Monoclinic Al2IBr from first principles

This crystal was built from Ga2IBr (P-1) by replacing Ga by Al.

How was it computed?
The geometry is from rev-vdW-DF2 (VASP, 450 eV cutoff) under symmetry constraints. Single-point runs followed with G0W0@PBEsol (VASP). Values from the machine-learned potential PET-OMAD-S+D3(BJ) follow a separate relaxation.

Computing times, on virtual CPUs of a shared Intel Xeon server
Method | k-points | One run
rev-vdW-DF2 (VASP) | 6×6×6 | 3.7 min on 2 CPUs
r2SCAN+D3(BJ) (VASP) | 6×6×6 | 4.2 min on 2 CPUs
r2SCAN-L (VASP) | 6×6×6 | 10 min on 1 CPU
HSE06+D3(BJ) (VASP) | 4×4×4 | 4.7 min on 16 CPUs
G0W0@PBEsol (VASP) | 4×4×4 | 15 min on 16 CPUs
evGW@r2SCAN (VASP) | 2×2×2 | 4.8 min on 8 CPUs
PET-OMAD-S+D3(BJ) | n/a | under 1 s on 1 CPU
One run is the wall time to compute the 8-atom cell from scratch, at fixed geometry with those k-points, plus any analysis of its bands, orbitals and charges, which differs between methods.

The G0W0@PBEsol gap is rough, as its basis and k-mesh aren't fully converged. Spin-orbit coupling is left out of the properties listed below, though the crystal holds I. The formation energy's elemental references include the Br2 molecule and the I2 molecule.

Where are the atoms?
The crystal is monoclinic (C2/m). Its primitive cell in fractional coordinates:
a, b, c = 4.786, 5.148, 13.412 Å; α, β, γ = 81.47°, 79.72°, 62.3°
Al 0.1954 0.1093 0.5
Al 0.8046 0.8907 0.5
Al 0.3001 0.3996 0.0001
Al 0.6999 0.6004 0.9999
Br 0.054 0.53 0.3619
Br 0.946 0.47 0.6381
I 0.4382 0.9653 0.1582
I 0.5618 0.0347 0.8418

What is known of its stability?
At 0 K, PET-OMAD-S+D3(BJ) finds a vibration that is very soft or unstable.

What does the calculation predict?
Band gap (eV): rev-vdW-DF2 gives 0.30, G0W0@PBEsol gives 1.25
Formation energy (eV/atom): rev-vdW-DF2 gives −0.600, PET-OMAD-S+D3(BJ) gives −0.477
Volume per atom (Å³): rev-vdW-DF2 gives 35.89, PET-OMAD-S+D3(BJ) gives 33.01
Bulk modulus (GPa): PET-OMAD-S+D3(BJ) gives 17

In rev-vdW-DF2 the gap is indirect; the conduction edge is mainly Al p. evGW@r2SCAN tends to overestimate gaps. The self-consistent evGW@r2SCAN in the program VASP gives a band gap of 1.66 eV.